Relaxed structures from a DFT study of Ga on Mo's site in MoS2 (P63/mmc)

They can include metastable forms and reference structures, such as a clean host or a free molecule. Learned potentials proposed many of the starting structures, and made any amorphous part.

A periodic cell (GaMo17S36, charge -1), relaxed in r2SCAN+rVV10:
54
Lattice="9.5196 0 0 4.7598 8.2442 0 0 0 12.4361" pbc="T T T"
S 4.748 0.916 1.538
S 7.967 6.426 1.511
S 11.088 6.408 1.523
S 1.63 0.863 1.564
S 7.882 0.88 1.565
S 3.184 3.674 1.555
S 6.363 3.663 1.556
S 9.502 3.724 1.569
S 4.765 6.444 1.561
Mo 3.218 1.845 3.102
Mo 6.275 1.828 3.104
Ga 9.526 1.84 3.115
Mo 4.775 4.598 3.102
Mo 11.134 4.627 3.103
Mo 7.919 4.665 3.103
Mo 6.428 7.268 3.102
Mo 9.52 7.326 3.103
Mo 12.631 7.263 3.103
S 1.631 0.861 4.643
S 7.878 0.877 4.647
S 6.363 3.664 4.649
S 9.503 3.727 4.642
S 4.766 6.443 4.644
S 4.748 0.915 4.668
S 3.185 3.674 4.65
S 7.966 6.426 4.694
S 11.088 6.407 4.683
S 3.172 1.833 7.77
S 6.347 1.831 7.769
S 9.519 1.832 7.769
S 4.76 4.581 7.77
S 7.933 4.579 7.771
S 11.106 4.579 7.769
S 6.345 7.328 7.771
S 9.521 7.331 7.772
S 12.692 7.329 7.769
Mo 1.589 0.919 9.325
Mo 4.763 0.921 9.326
Mo 7.936 0.919 9.325
Mo 3.176 3.667 9.325
Mo 6.349 3.666 9.326
Mo 9.523 3.667 9.325
Mo 4.762 6.416 9.326
Mo 7.936 6.415 9.326
Mo 11.111 6.414 9.325
S 3.172 1.832 10.882
S 6.347 1.831 10.882
S 9.519 1.831 10.881
S 4.76 4.58 10.881
S 7.933 4.579 10.88
S 11.106 4.579 10.88
S 6.346 7.329 10.881
S 9.522 7.329 10.88
S 12.692 7.329 10.882

A periodic cell (GaMo17S36, charge -1, atomic moments summing to 1.7 μB), relaxed in r2SCAN+rVV10:
54
Lattice="9.5196 0 0 4.7598 8.2442 0 0 0 12.4361" pbc="T T T"
S 4.771 0.902 1.514
S 7.951 6.427 1.513
S 11.097 6.436 1.516
S 1.637 0.878 1.561
S 7.91 0.903 1.573
S 3.148 3.652 1.571
S 6.354 3.665 1.562
S 9.512 3.735 1.559
S 4.763 6.416 1.561
Mo 3.251 1.788 3.104
Mo 6.278 1.817 3.104
Ga 9.548 1.858 3.111
Mo 4.753 4.575 3.103
Mo 7.903 4.663 3.103
Mo 11.107 4.673 3.103
Mo 6.396 7.26 3.103
Mo 9.522 7.333 3.103
Mo 12.65 7.275 3.104
S 1.64 0.876 4.648
S 7.908 0.899 4.639
S 3.147 3.652 4.636
S 6.354 3.665 4.644
S 4.763 6.415 4.647
S 4.772 0.9 4.693
S 9.512 3.737 4.651
S 7.951 6.426 4.694
S 11.097 6.434 4.691
S 3.172 1.832 7.769
S 6.347 1.831 7.769
S 9.519 1.832 7.768
S 4.758 4.579 7.769
S 7.932 4.579 7.77
S 11.105 4.579 7.769
S 6.344 7.328 7.77
S 9.519 7.33 7.772
S 12.693 7.329 7.769
Mo 1.589 0.919 9.325
Mo 4.763 0.92 9.326
Mo 7.936 0.919 9.325
Mo 3.175 3.666 9.325
Mo 6.349 3.666 9.325
Mo 9.522 3.667 9.325
Mo 4.762 6.415 9.325
Mo 7.935 6.415 9.325
Mo 11.11 6.414 9.325
S 3.171 1.831 10.882
S 6.348 1.831 10.882
S 9.519 1.831 10.881
S 4.758 4.579 10.881
S 7.932 4.578 10.88
S 11.106 4.579 10.881
S 6.345 7.328 10.88
S 9.521 7.327 10.878
S 12.693 7.329 10.881

A periodic cell (GaMo17S36, charge +1), relaxed in r2SCAN+rVV10:
54
Lattice="9.5196 0 0 4.7598 8.2442 0 0 0 12.4361" pbc="T T T"
S 4.768 0.907 1.547
S 7.952 6.427 1.485
S 11.101 6.428 1.541
S 1.653 0.834 1.552
S 7.93 0.909 1.571
S 3.137 3.637 1.574
S 6.346 3.66 1.555
S 9.482 3.767 1.551
S 4.759 6.41 1.552
Mo 3.216 1.777 3.118
Mo 6.299 1.834 3.103
Ga 9.586 1.873 3.118
Mo 4.744 4.571 3.107
Mo 11.079 4.647 3.101
Mo 7.872 4.69 3.113
Mo 6.413 7.217 3.102
Mo 9.509 7.325 3.107
Mo 12.671 7.281 3.104
S 7.936 0.91 4.638
S 3.132 3.649 4.644
S 1.657 0.83 4.673
S 4.775 0.908 4.671
S 6.346 3.66 4.661
S 9.484 3.775 4.67
S 4.756 6.412 4.658
S 7.954 6.424 4.729
S 11.102 6.432 4.668
S 3.173 1.829 7.777
S 6.344 1.83 7.777
S 9.52 1.831 7.776
S 4.755 4.577 7.778
S 7.932 4.579 7.777
S 11.105 4.579 7.774
S 6.345 7.327 7.78
S 9.52 7.332 7.779
S 12.693 7.327 7.776
Mo 1.59 0.918 9.33
Mo 4.762 0.921 9.331
Mo 7.938 0.921 9.329
Mo 3.175 3.666 9.329
Mo 6.349 3.666 9.329
Mo 9.522 3.668 9.328
Mo 4.761 6.416 9.33
Mo 7.937 6.416 9.329
Mo 11.11 6.414 9.327
S 3.171 1.831 10.885
S 6.346 1.833 10.882
S 9.519 1.833 10.881
S 4.755 4.578 10.88
S 7.932 4.58 10.878
S 11.104 4.581 10.881
S 6.344 7.328 10.881
S 9.523 7.326 10.879
S 12.689 7.327 10.881

A periodic cell (GaMo17S36, charge -3), relaxed in r2SCAN+rVV10:
54
Lattice="9.5196 0 0 4.7598 8.2442 0 0 0 12.4361" pbc="T T T"
S 4.767 0.904 1.501
S 7.946 6.423 1.529
S 11.1 6.428 1.506
S 1.614 0.887 1.564
S 7.911 0.903 1.567
S 3.158 3.655 1.556
S 6.348 3.667 1.551
S 9.511 3.713 1.555
S 4.764 6.409 1.557
Mo 3.245 1.802 3.098
Mo 6.266 1.82 3.095
Ga 9.535 1.845 3.099
Mo 4.753 4.573 3.096
Mo 7.914 4.638 3.093
Mo 11.115 4.653 3.095
Mo 6.385 7.277 3.1
Mo 9.524 7.332 3.097
Mo 12.648 7.263 3.099
S 1.621 0.882 4.638
S 7.911 0.898 4.63
S 3.157 3.657 4.636
S 6.35 3.668 4.636
S 9.51 3.705 4.633
S 4.763 6.406 4.643
S 4.768 0.903 4.693
S 7.947 6.42 4.664
S 11.098 6.425 4.687
S 3.173 1.831 7.749
S 6.348 1.828 7.749
S 4.761 4.58 7.748
S 12.693 7.331 7.747
S 9.52 1.833 7.75
S 7.933 4.578 7.751
S 11.106 4.579 7.751
S 6.344 7.326 7.751
S 9.521 7.329 7.751
Mo 1.591 0.916 9.308
Mo 4.763 0.919 9.31
Mo 7.936 0.918 9.31
Mo 3.177 3.666 9.31
Mo 6.348 3.662 9.31
Mo 9.522 3.669 9.312
Mo 4.76 6.414 9.31
Mo 7.934 6.414 9.31
Mo 11.11 6.414 9.31
S 3.172 1.83 10.87
S 6.349 1.829 10.873
S 9.522 1.831 10.869
S 4.761 4.579 10.872
S 7.93 4.578 10.868
S 11.107 4.579 10.87
S 6.345 7.328 10.869
S 9.521 7.328 10.869
S 12.692 7.331 10.871

A periodic cell (GaMo17S36, charge -2, atomic moments summing to 0.9 μB), relaxed in r2SCAN+rVV10:
54
Lattice="9.5196 0 0 4.7598 8.2442 0 0 0 12.4361" pbc="T T T"
S 4.756 0.912 1.524
S 7.96 6.425 1.52
S 11.093 6.415 1.522
S 1.623 0.878 1.566
S 7.897 0.895 1.574
S 3.175 3.668 1.558
S 6.357 3.669 1.559
S 9.505 3.714 1.566
S 4.767 6.431 1.566
Mo 3.231 1.831 3.104
Mo 6.271 1.826 3.103
Ga 9.541 1.85 3.111
Mo 4.765 4.587 3.103
Mo 11.13 4.634 3.103
Mo 7.914 4.656 3.102
Mo 6.415 7.275 3.104
Mo 9.519 7.328 3.103
Mo 12.636 7.269 3.104
S 1.626 0.875 4.644
S 7.895 0.892 4.637
S 3.175 3.669 4.649
S 6.357 3.668 4.646
S 9.506 3.713 4.643
S 4.767 6.43 4.643
S 4.757 0.911 4.683
S 7.96 6.424 4.686
S 11.093 6.413 4.684
S 3.172 1.832 7.767
S 6.347 1.831 7.767
S 9.519 1.833 7.767
S 4.759 4.58 7.767
S 7.933 4.579 7.768
S 11.105 4.579 7.767
S 6.345 7.328 7.768
S 9.52 7.33 7.77
S 12.692 7.33 7.767
Mo 1.589 0.918 9.324
Mo 4.762 0.921 9.326
Mo 7.936 0.919 9.325
Mo 3.175 3.666 9.325
Mo 6.349 3.666 9.325
Mo 9.522 3.667 9.325
Mo 4.762 6.415 9.325
Mo 7.935 6.415 9.325
Mo 11.11 6.414 9.325
S 3.171 1.831 10.883
S 6.348 1.831 10.884
S 9.52 1.831 10.882
S 4.76 4.579 10.883
S 7.932 4.578 10.882
S 11.106 4.579 10.883
S 6.346 7.329 10.882
S 9.521 7.328 10.881
S 12.692 7.33 10.883

A periodic cell (GaMo17S36, charge +1), relaxed in r2SCAN+rVV10:
54
Lattice="9.5196 0 0 4.7598 8.2442 0 0 0 12.4361" pbc="T T T"
S 7.839 0.854 1.52
S 7.94 6.413 1.541
S 1.656 0.799 1.564
S 4.728 0.898 1.599
S 3.112 3.625 1.645
S 6.324 3.658 1.599
S 9.451 3.776 1.585
S 4.744 6.384 1.589
S 11.071 6.39 1.597
Ga 9.535 1.826 2.924
Mo 6.282 1.827 3.129
Mo 6.392 7.21 3.148
Mo 12.66 7.269 3.122
Mo 3.186 1.767 3.189
Mo 4.727 4.56 3.16
Mo 11.055 4.625 3.189
Mo 7.859 4.679 3.17
Mo 9.492 7.315 3.159
S 7.997 0.952 4.587
S 1.618 0.83 4.692
S 4.776 0.902 4.713
S 3.125 3.639 4.716
S 6.332 3.641 4.708
S 9.467 3.761 4.713
S 4.733 6.409 4.7
S 11.104 6.443 4.713
S 7.934 6.421 4.779
S 3.174 1.833 7.783
S 6.347 1.835 7.782
S 9.523 1.839 7.787
S 4.758 4.584 7.781
S 7.937 4.585 7.783
S 11.104 4.586 7.779
S 6.348 7.338 7.785
S 9.522 7.339 7.786
S 12.695 7.336 7.782
Mo 1.593 0.925 9.338
Mo 4.764 0.928 9.337
Mo 7.941 0.928 9.337
Mo 3.177 3.674 9.331
Mo 6.351 3.674 9.331
Mo 9.525 3.676 9.336
Mo 4.764 6.422 9.332
Mo 7.939 6.424 9.334
Mo 11.113 6.421 9.333
S 3.175 1.841 10.891
S 6.348 1.842 10.887
S 9.521 1.84 10.892
S 4.758 4.586 10.884
S 7.931 4.588 10.884
S 11.11 4.589 10.887
S 6.346 7.333 10.887
S 9.524 7.333 10.887
S 12.693 7.332 10.885

A periodic cell (GaMo17S36, charge +1), relaxed in r2SCAN+rVV10:
54
Lattice="9.5196 0 0 4.7598 8.2442 0 0 0 12.4361" pbc="T T T"
S 8.004 6.416 1.436
S 1.691 0.829 1.532
S 4.87 0.902 1.511
S 3.205 3.631 1.482
S 6.401 3.629 1.515
S 9.535 3.762 1.501
S 4.799 6.416 1.519
S 11.188 6.456 1.503
S 8.15 1.004 1.731
Mo 3.252 1.761 3.015
Mo 11.116 4.612 2.99
Mo 7.928 4.666 3.049
Mo 6.353 1.83 3.116
Mo 4.795 4.557 3.053
Mo 6.466 7.21 3.052
Mo 9.564 7.31 3.054
Mo 12.73 7.267 3.116
Ga 9.54 1.759 3.521
S 3.167 3.624 4.549
S 4.78 0.894 4.617
S 6.382 3.666 4.627
S 9.52 3.783 4.639
S 4.814 6.374 4.628
S 11.13 6.365 4.613
S 1.752 0.772 4.672
S 8.014 6.403 4.666
S 7.831 0.806 4.794
S 3.176 1.823 7.785
S 6.341 1.824 7.788
S 9.52 1.821 7.778
S 4.756 4.567 7.789
S 7.928 4.57 7.785
S 11.109 4.568 7.782
S 6.344 7.311 7.788
S 9.519 7.32 7.786
S 12.696 7.313 7.787
Mo 1.59 0.907 9.334
Mo 4.762 0.91 9.34
Mo 7.937 0.91 9.333
Mo 3.174 3.656 9.343
Mo 6.348 3.658 9.342
Mo 9.522 3.658 9.332
Mo 4.761 6.404 9.344
Mo 7.937 6.405 9.34
Mo 11.11 6.403 9.338
S 3.167 1.816 10.893
S 6.348 1.82 10.891
S 9.52 1.822 10.883
S 4.754 4.567 10.893
S 7.936 4.568 10.887
S 11.099 4.57 10.89
S 6.346 7.322 10.89
S 9.523 7.317 10.887
S 12.689 7.32 10.891

A periodic cell (GaMo37S76, charge -1, atomic moments summing to 1.7 μB), relaxed in r2SCAN+rVV10:
114
Lattice="-11.1062 -8.2442 0 1.5866 -13.7404 0 -3.1732 -5.4962 12.4361" pbc="T T T"
S -1.619 -15.594 1.545
S -7.935 -15.527 1.536
S -9.527 -12.807 1.549
S -6.351 -12.826 1.547
S -3.208 -12.843 1.542
S -7.909 -10.096 1.542
S -4.748 -10.09 1.549
S -6.296 -7.354 1.538
S -0.006 -7.294 1.54
S -1.595 -4.571 1.549
S -7.866 -21.096 1.566
S -9.518 -18.258 1.566
S -6.372 -18.338 1.571
S -4.774 -15.589 1.55
S -0.048 -12.844 1.573
S -11.113 -10.065 1.56
S -1.584 -10.082 1.559
S -3.158 -7.333 1.551
S -4.769 -4.591 1.55
Mo -6.256 -20.204 3.107
Ga -9.507 -20.141 3.114
Mo -4.77 -17.418 3.107
Mo -7.932 -17.31 3.107
Mo -3.196 -14.669 3.107
Mo -0.048 -14.695 3.108
Mo -9.522 -14.633 3.107
Mo -6.35 -14.65 3.107
Mo -11.115 -11.9 3.107
Mo -7.926 -11.912 3.107
Mo -4.771 -11.921 3.107
Mo -1.656 -11.924 3.107
Mo -9.477 -9.222 3.107
Mo -6.326 -9.175 3.107
Mo -3.17 -9.165 3.107
Mo -0.044 -9.089 3.107
Mo -4.74 -6.423 3.107
Mo -1.581 -6.395 3.107
Mo -3.19 -3.672 3.107
S -7.864 -21.097 4.65
S -6.372 -18.338 4.642
S -0.051 -12.846 4.645
S -9.519 -18.256 4.65
S -3.183 -18.331 4.664
S -4.775 -15.589 4.663
S -1.619 -15.595 4.668
S -11.112 -15.538 4.673
S -7.935 -15.527 4.677
S -9.527 -12.808 4.664
S -6.352 -12.827 4.666
S -3.209 -12.844 4.671
S -11.113 -10.066 4.655
S -7.908 -10.097 4.671
S -4.748 -10.09 4.664
S -1.584 -10.082 4.655
S -6.296 -7.355 4.676
S -3.158 -7.333 4.662
S -1.595 -4.571 4.664
S -11.106 -22.9 7.769
S -9.518 -20.152 7.767
S -6.344 -20.151 7.768
S -11.105 -17.403 7.768
S -7.931 -17.403 7.767
S -4.758 -17.404 7.771
S -1.585 -17.403 7.773
S -12.692 -14.654 7.772
S -9.519 -14.655 7.771
S -6.344 -14.656 7.771
S -3.171 -14.656 7.771
S -11.106 -11.907 7.772
S -7.933 -11.908 7.771
S -4.759 -11.908 7.77
S -1.585 -11.908 7.768
S -9.52 -9.16 7.768
S -6.346 -9.159 7.77
S -3.172 -9.159 7.77
S -4.758 -6.41 7.771
Mo -9.52 -23.816 9.327
Mo -11.105 -21.069 9.324
Mo -7.932 -21.068 9.324
Mo -12.692 -18.321 9.325
Mo -9.519 -18.32 9.323
Mo -6.345 -18.32 9.326
Mo -3.172 -18.32 9.328
Mo -11.106 -15.573 9.326
Mo -7.932 -15.573 9.325
Mo -4.758 -15.573 9.326
Mo -1.585 -15.572 9.328
Mo -12.692 -12.824 9.329
Mo -9.52 -12.824 9.328
Mo -6.346 -12.824 9.326
Mo -3.172 -12.825 9.326
Mo -7.933 -10.076 9.326
Mo -4.76 -10.076 9.326
Mo -6.346 -7.327 9.326
Mo -3.173 -7.328 9.327
S -11.105 -22.898 10.884
S -7.933 -22.899 10.882
S -12.691 -20.152 10.881
S -9.518 -20.151 10.879
S -6.345 -20.151 10.881
S -11.105 -17.405 10.88
S -7.932 -17.404 10.88
S -4.758 -17.404 10.884
S -1.585 -17.403 10.886
S -12.692 -14.656 10.885
S -9.519 -14.656 10.882
S -6.345 -14.656 10.882
S -3.172 -14.655 10.884
S -11.105 -11.907 10.885
S -7.932 -11.907 10.882
S -4.759 -11.907 10.882
S -6.346 -9.159 10.882
S -3.172 -9.16 10.882
S -4.759 -6.411 10.885

A periodic cell (GaMo37S76, charge +1), relaxed in r2SCAN+rVV10:
114
Lattice="-11.1062 -8.2442 0 1.5866 -13.7404 0 -3.1732 -5.4962 12.4361" pbc="T T T"
S -4.77 -15.593 1.547
S -7.93 -15.519 1.535
S -6.343 -12.825 1.55
S -3.199 -12.84 1.545
S -7.91 -10.099 1.546
S -4.746 -10.089 1.545
S -6.293 -7.357 1.538
S -0.01 -7.292 1.545
S -4.773 -4.585 1.547
S -1.598 -4.573 1.545
S -7.854 -21.102 1.558
S -6.389 -18.345 1.578
S -9.512 -18.236 1.556
S -1.609 -15.589 1.55
S -9.529 -12.809 1.55
S -0.033 -12.837 1.566
S -11.105 -10.071 1.551
S -1.579 -10.075 1.555
S -3.166 -7.332 1.55
Mo -6.261 -20.232 3.107
Ga -9.492 -20.13 3.116
Mo -4.774 -17.418 3.107
Mo -7.948 -17.292 3.107
Mo -6.341 -14.654 3.107
Mo -3.193 -14.668 3.107
Mo -0.03 -14.69 3.106
Mo -9.52 -14.637 3.106
Mo -11.121 -11.899 3.106
Mo -7.928 -11.915 3.107
Mo -4.762 -11.912 3.107
Mo -1.633 -11.929 3.106
Mo -9.491 -9.228 3.108
Mo -6.323 -9.177 3.107
Mo -3.17 -9.17 3.107
Mo -0.045 -9.091 3.107
Mo -4.748 -6.413 3.107
Mo -1.592 -6.397 3.106
Mo -3.186 -3.676 3.106
S -6.389 -18.344 4.637
S -0.033 -12.837 4.649
S -7.851 -21.103 4.662
S -3.185 -18.325 4.667
S -9.513 -18.229 4.663
S -4.77 -15.592 4.667
S -1.608 -15.589 4.662
S -11.116 -15.535 4.668
S -7.931 -15.518 4.679
S -9.53 -12.81 4.662
S -6.343 -12.826 4.665
S -3.198 -12.84 4.668
S -11.107 -10.073 4.662
S -7.909 -10.1 4.669
S -4.746 -10.088 4.67
S -1.579 -10.075 4.658
S -6.292 -7.356 4.677
S -3.165 -7.332 4.663
S -1.598 -4.573 4.667
S -11.106 -22.9 7.771
S -9.518 -20.151 7.771
S -6.344 -20.152 7.772
S -11.106 -17.403 7.771
S -7.932 -17.402 7.772
S -4.76 -17.405 7.772
S -1.585 -17.403 7.773
S -12.692 -14.656 7.772
S -9.519 -14.657 7.772
S -6.346 -14.656 7.773
S -3.171 -14.656 7.771
S -11.105 -11.907 7.772
S -7.932 -11.907 7.772
S -4.759 -11.908 7.772
S -1.586 -11.908 7.77
S -9.518 -9.16 7.772
S -6.346 -9.159 7.773
S -3.171 -9.16 7.772
S -4.759 -6.411 7.773
Mo -9.519 -23.816 9.326
Mo -11.105 -21.068 9.324
Mo -7.932 -21.068 9.326
Mo -12.692 -18.32 9.326
Mo -9.519 -18.319 9.325
Mo -6.346 -18.32 9.327
Mo -3.172 -18.319 9.326
Mo -11.105 -15.572 9.326
Mo -7.932 -15.571 9.328
Mo -4.758 -15.572 9.325
Mo -1.585 -15.571 9.327
Mo -12.691 -12.824 9.326
Mo -9.518 -12.824 9.326
Mo -6.345 -12.823 9.326
Mo -3.172 -12.824 9.325
Mo -7.932 -10.075 9.327
Mo -4.759 -10.076 9.326
Mo -6.345 -7.327 9.327
Mo -3.172 -7.327 9.326
S -11.105 -22.898 10.881
S -7.934 -22.9 10.88
S -12.692 -20.153 10.879
S -9.519 -20.152 10.879
S -6.344 -20.151 10.881
S -11.106 -17.404 10.88
S -7.932 -17.404 10.881
S -4.758 -17.404 10.881
S -1.585 -17.404 10.881
S -12.692 -14.656 10.881
S -9.52 -14.655 10.881
S -6.344 -14.656 10.88
S -3.172 -14.656 10.88
S -11.104 -11.908 10.881
S -7.932 -11.908 10.88
S -4.758 -11.908 10.88
S -6.345 -9.159 10.88
S -3.172 -9.159 10.88
S -4.759 -6.411 10.882

A periodic cell (GaMo37S76, atomic moments summing to 0.9 μB), relaxed in r2SCAN+rVV10:
114
Lattice="-11.1062 -8.2442 0 1.5866 -13.7404 0 -3.1732 -5.4962 12.4361" pbc="T T T"
S -1.622 -15.595 1.542
S -7.932 -15.537 1.542
S -9.523 -12.807 1.548
S -6.349 -12.827 1.549
S -3.214 -12.845 1.538
S -7.897 -10.1 1.54
S -4.742 -10.082 1.55
S -6.306 -7.347 1.543
S -0.006 -7.278 1.538
S -4.764 -4.59 1.55
S -7.873 -21.103 1.565
S -9.529 -18.259 1.564
S -6.358 -18.328 1.561
S -4.773 -15.587 1.551
S -0.067 -12.853 1.561
S -11.11 -10.055 1.565
S -1.57 -10.084 1.567
S -3.161 -7.329 1.55
S -1.591 -4.564 1.55
Ga -9.531 -20.151 3.114
Mo -6.274 -20.176 3.108
Mo -4.765 -17.416 3.108
Mo -7.913 -17.337 3.107
Mo -6.35 -14.654 3.107
Mo -3.195 -14.667 3.107
Mo -0.062 -14.708 3.108
Mo -9.523 -14.631 3.107
Mo -11.108 -11.896 3.107
Mo -7.928 -11.912 3.107
Mo -4.77 -11.915 3.108
Mo -1.672 -11.939 3.108
Mo -9.454 -9.207 3.108
Mo -6.324 -9.175 3.108
Mo -3.164 -9.16 3.108
Mo -0.011 -9.068 3.107
Mo -4.745 -6.419 3.108
Mo -1.588 -6.393 3.107
Mo -3.187 -3.671 3.108
S -1.569 -10.084 4.649
S -7.874 -21.103 4.652
S -9.529 -18.256 4.654
S -6.358 -18.327 4.654
S -3.177 -18.331 4.666
S -4.773 -15.587 4.665
S -1.623 -15.595 4.673
S -11.112 -15.521 4.676
S -7.932 -15.537 4.672
S -0.069 -12.854 4.657
S -9.523 -12.808 4.667
S -6.35 -12.827 4.665
S -3.214 -12.845 4.677
S -11.11 -10.056 4.651
S -7.897 -10.101 4.676
S -4.742 -10.082 4.666
S -6.306 -7.347 4.672
S -3.16 -7.329 4.665
S -1.591 -4.564 4.665
S -11.106 -22.901 7.77
S -9.518 -20.152 7.768
S -6.345 -20.151 7.769
S -11.105 -17.403 7.769
S -7.932 -17.403 7.769
S -4.758 -17.404 7.771
S -1.585 -17.403 7.773
S -12.692 -14.655 7.772
S -9.518 -14.655 7.772
S -6.344 -14.656 7.771
S -3.171 -14.656 7.771
S -11.106 -11.907 7.772
S -7.933 -11.908 7.772
S -4.759 -11.908 7.771
S -1.586 -11.907 7.769
S -9.519 -9.16 7.77
S -6.346 -9.159 7.771
S -3.172 -9.16 7.77
S -4.759 -6.41 7.771
Mo -9.519 -23.816 9.326
Mo -11.105 -21.068 9.324
Mo -7.932 -21.068 9.325
Mo -12.692 -18.32 9.325
Mo -9.518 -18.32 9.324
Mo -6.345 -18.32 9.326
Mo -3.172 -18.32 9.327
Mo -11.105 -15.572 9.326
Mo -7.931 -15.572 9.326
Mo -4.758 -15.572 9.326
Mo -1.585 -15.572 9.328
Mo -12.692 -12.824 9.328
Mo -9.519 -12.823 9.327
Mo -6.345 -12.824 9.326
Mo -3.172 -12.824 9.326
Mo -7.932 -10.075 9.326
Mo -4.759 -10.076 9.325
Mo -6.345 -7.327 9.326
Mo -3.172 -7.327 9.325
S -11.105 -22.898 10.882
S -7.933 -22.899 10.881
S -12.691 -20.152 10.879
S -9.519 -20.152 10.879
S -6.345 -20.151 10.88
S -11.105 -17.404 10.879
S -7.932 -17.404 10.88
S -4.759 -17.404 10.882
S -1.585 -17.404 10.883
S -12.692 -14.656 10.882
S -9.519 -14.656 10.881
S -6.344 -14.656 10.881
S -3.172 -14.655 10.883
S -11.105 -11.907 10.883
S -7.932 -11.907 10.882
S -4.759 -11.907 10.88
S -6.345 -9.159 10.881
S -3.172 -9.159 10.88
S -4.759 -6.412 10.882

A periodic cell (GaMo37S76, charge -3), relaxed in r2SCAN+rVV10:
114
Lattice="-11.1062 -8.2442 0 1.5866 -13.7404 0 -3.1732 -5.4962 12.4361" pbc="T T T"
S -1.627 -15.598 1.542
S -7.937 -15.532 1.541
S -6.349 -12.826 1.548
S -3.208 -12.848 1.541
S -7.903 -10.095 1.541
S -6.31 -7.351 1.544
S -0.005 -7.283 1.543
S -7.893 -21.095 1.587
S -9.523 -18.269 1.583
S -6.36 -18.33 1.571
S -4.781 -15.586 1.56
S -0.045 -12.851 1.589
S -9.521 -12.803 1.558
S -11.113 -10.065 1.572
S -4.745 -10.09 1.559
S -1.576 -10.085 1.57
S -3.155 -7.332 1.556
S -4.774 -4.6 1.557
S -1.598 -4.563 1.556
Mo -6.26 -20.167 3.112
Ga -9.516 -20.149 3.113
Mo -4.773 -17.418 3.111
Mo -7.904 -17.324 3.11
Mo -3.197 -14.67 3.111
Mo -0.059 -14.726 3.112
Mo -9.523 -14.629 3.111
Mo -6.362 -14.64 3.111
Mo -11.114 -11.896 3.112
Mo -7.913 -11.905 3.111
Mo -4.769 -11.931 3.111
Mo -1.674 -11.924 3.111
Mo -9.469 -9.23 3.113
Mo -6.329 -9.175 3.111
Mo -3.161 -9.166 3.111
Mo -0.034 -9.075 3.11
Mo -4.742 -6.438 3.111
Mo -1.579 -6.387 3.111
Mo -3.202 -3.67 3.111
S -7.889 -21.097 4.641
S -9.524 -18.273 4.635
S -0.046 -12.852 4.635
S -6.36 -18.329 4.652
S -3.187 -18.34 4.665
S -4.781 -15.586 4.662
S -1.628 -15.599 4.681
S -11.111 -15.528 4.678
S -7.937 -15.534 4.68
S -9.52 -12.803 4.665
S -6.349 -12.826 4.674
S -3.208 -12.848 4.681
S -11.113 -10.065 4.653
S -7.902 -10.097 4.682
S -4.744 -10.09 4.663
S -1.576 -10.084 4.65
S -6.309 -7.352 4.679
S -3.155 -7.333 4.666
S -1.599 -4.564 4.666
S -11.106 -22.9 7.768
S -9.519 -20.152 7.765
S -6.344 -20.151 7.767
S -11.105 -17.402 7.766
S -7.932 -17.404 7.766
S -4.757 -17.404 7.772
S -1.585 -17.404 7.775
S -12.693 -14.654 7.774
S -9.52 -14.654 7.771
S -6.344 -14.656 7.772
S -3.171 -14.656 7.772
S -11.106 -11.908 7.773
S -7.934 -11.908 7.772
S -4.759 -11.907 7.771
S -1.585 -11.908 7.766
S -9.52 -9.159 7.767
S -6.345 -9.158 7.77
S -3.172 -9.158 7.77
S -4.758 -6.41 7.774
Mo -9.52 -23.816 9.328
Mo -11.105 -21.069 9.325
Mo -7.932 -21.069 9.324
Mo -12.692 -18.321 9.326
Mo -9.519 -18.32 9.323
Mo -6.345 -18.32 9.328
Mo -3.172 -18.32 9.332
Mo -11.106 -15.572 9.328
Mo -7.933 -15.573 9.326
Mo -4.758 -15.573 9.33
Mo -1.585 -15.572 9.331
Mo -12.692 -12.824 9.332
Mo -9.52 -12.824 9.33
Mo -6.346 -12.825 9.328
Mo -3.172 -12.825 9.328
Mo -7.933 -10.075 9.326
Mo -4.759 -10.076 9.328
Mo -6.346 -7.327 9.329
Mo -3.173 -7.327 9.33
S -11.105 -22.899 10.887
S -7.932 -22.899 10.884
S -12.691 -20.151 10.884
S -9.518 -20.152 10.881
S -6.346 -20.151 10.884
S -11.105 -17.405 10.882
S -7.933 -17.404 10.882
S -4.759 -17.404 10.889
S -1.585 -17.403 10.891
S -12.691 -14.656 10.889
S -9.518 -14.657 10.886
S -6.346 -14.656 10.886
S -3.171 -14.655 10.889
S -11.106 -11.907 10.89
S -7.932 -11.906 10.885
S -4.759 -11.908 10.885
S -6.346 -9.16 10.884
S -3.172 -9.16 10.885
S -4.759 -6.411 10.89
